Relaxed structures: PdSi

The outermost plane of Si on both faces of a (100) film of PdSi was replaced by Al or Ge. The film has 16 atoms in its cell. They relaxed, at the in-plane lattice that an earlier step gave it.

A (100) film of PdSi, about 11 Å thick, relaxed in PBE (VASP):
16
Lattice="3.4662 0 0 0 6.1996 0 0 0 23.3981" pbc="T T F"
Si 2.6 5.746 6.623
Pd 2.6 1.832 7.507
Pd 0.867 4.31 7.529
Si 0.867 0.48 8.431
Si 2.6 3.535 9.269
Pd 2.6 1.176 10.306
Pd 0.867 5.044 10.316
Si 0.867 2.674 11.245
Si 2.6 5.774 12.153
Pd 2.6 1.945 13.082
Pd 0.867 4.276 13.092
Si 0.867 0.435 14.129
Si 2.6 3.579 14.967
Pd 2.6 1.211 15.869
Pd 0.867 4.932 15.891
Si 0.867 2.646 16.775

A (100) film of PdSi, about 11 Å thick, with Al for the outermost Si, relaxed in PBE (VASP):
16
Lattice="3.4662 0 0 0 6.1996 0 0 0 23.1898" pbc="T T F"
Al 2.6 5.66 6.461
Pd 2.6 1.844 7.396
Pd 0.867 4.205 7.463
Si 0.867 0.487 8.29
Si 2.6 3.568 9.174
Pd 2.6 1.232 10.207
Pd 0.867 5.093 10.19
Si 0.867 2.711 11.158
Si 2.6 5.81 12.032
Pd 2.6 1.993 13
Pd 0.867 4.331 12.983
Si 0.867 0.468 14.015
Si 2.6 3.587 14.9
Pd 2.6 1.105 15.727
Pd 0.867 4.944 15.794
Al 0.867 2.561 16.729

A (100) film of PdSi, about 11 Å thick, with Ge for the outermost Si, relaxed in PBE (VASP):
16
Lattice="3.4662 0 0 0 6.1996 0 0 0 23.1898" pbc="T T F"
Ge 2.6 5.732 6.274
Pd 2.6 1.838 7.42
Pd 0.867 4.24 7.45
Si 0.867 0.424 8.288
Si 2.6 3.576 9.144
Pd 2.6 1.208 10.188
Pd 0.867 5.076 10.242
Si 0.867 2.703 11.141
Si 2.6 5.803 12.049
Pd 2.6 1.976 12.948
Pd 0.867 4.308 13.002
Si 0.867 0.477 14.046
Si 2.6 3.524 14.902
Pd 2.6 1.141 15.74
Pd 0.867 4.938 15.77
Ge 0.867 2.633 16.915
